Computed properties of SrHfSb6 (P4/mmm)

SrHfSb6 was built from SrHfBi6 (P4/mmm; itself made from LaIn3 by substitution) by replacing Bi by Sb.

PBEsol: plane-wave DFT (VASP), gave the structure
PET-OMat-S: machine-learned potential, relaxed for itself

Computing times, on virtual CPUs of a shared server
Method | k-points | One run
PBEsol (VASP) | 7×7×4 | 2.9 min on 1 CPU
PET-OMat-S | n/a | under 1 s on 1 CPU
One run is the wall time to compute the 8-atom cell from scratch, at fixed geometry with those k-points, plus any analysis of its bands, orbitals and charges, which differs between methods.

A machine-learned potential finds that this structure, once disturbed, distorts and gains at least 70 meV per atom. The density of states is a broadened average over interpolated bands, and can be 20% or more from the value at the Fermi level itself.

The crystal is tetragonal (P4/mmm). Its primitive cell in POSCAR format:
SrHfSb6
1.0
5.0746 0 0
0 5.0746 0
0 0 8.1139
Sr Hf Sb
1 1 6
Direct
0 0 0.5
0 0 0
0 0.5 0.2226
0.5 0.5 0
0.5 0 0.2226
0 0.5 0.7774
0.5 0.5 0.5
0.5 0 0.7774

Formation energy (eV/atom): PBEsol gives −0.242, PET-OMat-S gives −0.189
Volume per atom (Å³): PBEsol gives 26.12, PET-OMat-S gives 27.31
Density of states within 0.4 eV of E_F (states/eV per atom): PBEsol gives 0.62

It has no band gap in PBEsol, and the states at the Fermi level are mainly Sb p and Hf d.

At 0 K, PET-OMat-S finds it unstable, with imaginary vibration at the zone centre (down to 41i cm⁻¹).